Crystal record: AsAl2BN4 (Pm)

AsAl2BN4 was built from GaAl2BN4 (Pm; itself made from BN by substitution) by replacing Ga by As.

How was it computed?
Quantum ESPRESSO relaxed the cell in PBE, with GBRV 1.5 ultrasoft PBE pseudopotentials, cutoffs of 50 Ry for the orbitals and 400 Ry for the density, and Gaussian smearing of 0.02 eV. That geometry also served for the hybrid HSE06 (VASP). A copy was also relaxed with the machine-learned potential PET-OMat-S.

Computing times, on virtual CPUs of a shared server
Method | k-points | One run
PBE (Quantum ESPRESSO) | 5×8×5 | 2.8 min on 2 CPUs
LAK (VASP) | 5×8×5 | not given
HSE06 (VASP) | 3×5×3 | not given
PET-OMat-S | n/a | under 1 s on 1 CPU
One run is the wall time to compute the 8-atom cell from scratch, at fixed geometry with those k-points, plus any analysis of its bands, orbitals and charges, which differs between methods.

An atom moved by 0.9 Å as the cell relaxed, so its bonds may not be those that it was built with. The HSE06 k-mesh misses a band edge, which was reached by a step of 0.70 eV along the PBE bands.

Where are the atoms?
The crystal is monoclinic (Pm). Its primitive cell in extended XYZ format, in Å:
8
Lattice="5.1922 0 -0.0212 0 2.8914 0 -0.0242 0 5.2283" pbc="T T T"
B 2.435 1.446 0.824
N 2.274 1.446 4.333
N 4.876 0 3.482
N 1.712 0 1.386
N 3.748 1.446 1.586
Al 2.856 0 3.11
Al 5.001 0 1.583
As 0.365 1.446 4.513

What does the calculation predict?
Property | Method and value
Band gap (eV) | PBE gives 1.28, HSE06 gives 2.22
Formation energy (eV/atom) | PBE gives −0.467, PET-OMat-S gives −0.543
Volume per atom (Å³) | PBE gives 9.81, PET-OMat-S gives 9.75
Bulk modulus (GPa) | PET-OMat-S gives 178
Harmonic-mean electron mass (m_e) | PBE gives 0.939
Harmonic-mean hole mass (m_e) | PBE gives 1.30

In PBE the gap is indirect; the valence edge is mainly N p.

What is known of its stability?
At 0 K, PET-OMat-S finds it unstable, with imaginary vibration in a supercell of 64 atoms (down to 55i cm⁻¹).